Computed properties of Zr4ZnCdN (P-1)

Zr4ZnCdN was built from Zr4Zn2O (C2/m) by replacing 50% of the Zn by Cd in an ordered pattern, then replacing O by N.

Structure relaxed by r2SCAN in our DFT code. Relaxed separately: the hybrid HSE06 (our DFT code), PBEsol (our DFT code) and the machine-learned potential MACE-MPA-0.

Computing times, on virtual CPUs of a shared AMD EPYC server
Method | k-points | One run
r2SCAN (our DFT code) | 5×5×5 | 3.4 min on 1 CPU
r2SCAN (VASP) | 5×5×5 | not given
PBEsol (our DFT code) | 5×5×5 | 2.1 min on 1 CPU
r2SCAN (our DFT code, second run) | 5×5×5 | 2 min on 1 CPU
HSE06 (our DFT code) | 5×5×5 | 84 s on 8 CPUs
MACE-MPA-0 | n/a | under 1 s on 1 CPU
One run is the wall time to compute the 14-atom cell from scratch, at fixed geometry with those k-points, plus any analysis of its bands, orbitals and charges, which differs between methods.

HSE06 tends to make a metal's bands too wide and its moments too large, so a GGA is often nearer to measurement. The density of states is a broadened average over interpolated bands, and can be 20% or more from the value at the Fermi level itself.

Property | r2SCAN | HSE06 | PBEsol | MACE-MPA-0
Formation energy (eV/atom) | −0.714 | −0.680 | −0.699 | −0.638
Volume per atom (Å³) | 18.63 | 18.67 | 18.10 | 18.58
Bulk modulus (GPa) | n/a | n/a | n/a | 113
Density of states within 0.4 eV of E_F (states/eV per atom) | 0.70 | 0.56 | 0.77 | n/a

It has no band gap in r2SCAN, and the states at the Fermi level are mainly Zr d. It has none in HSE06 either.

At 0 K, MACE-MPA-0 finds no imaginary vibration at the zone centre.

Triclinic, P-1 (No. 2), with a = 6.063 Å, b = 6.708 Å, c = 6.983 Å, α = 103.9°, β = 95.5°, γ = 106.1°
N 2i (0.002, 0.250, 0.000)
Cd 2i (0.423, 0.269, 0.663)
Zn 2i (0.581, 0.223, 0.325)
Zr 2i (0.141, 0.868, 0.339), 2i (0.139, 0.371, 0.340), 2i (0.243, 0.047, 0.957), 2i (0.763, 0.450, 0.052)